Relaxed structures: MgCuO2

The crystal structure of MgCuO2 was changed from Pm to R-3m or P3m1. The composition was held, and the atoms and the lattice relaxed within each structure's symmetry.

MgCuO2 (R-3m), spin-polarized, unstable to distortion according to a learned potential, relaxed in PBE (VASP):
{"group": "R-3m", "cell": {"a": 3.033, "c": 14.622}, "sites": [["Cu", "3b", 0, 0, 0.5], ["Mg", "3a", 0, 0, 0], ["O", "6c", 0, 0, 0.253]]}

MgCuO2 (P-6m2), unstable to distortion according to a learned potential, relaxed in PBE (VASP):
{"group": "P-6m2", "cell": {"a": 3.533, "c": 4.152}, "sites": [["Cu", "1d", "1/3", "2/3", 0.5], ["Mg", "1a", 0, 0, 0], ["O", "1b", 0, 0, 0.5], ["O", "1c", "1/3", "2/3", 0]]}
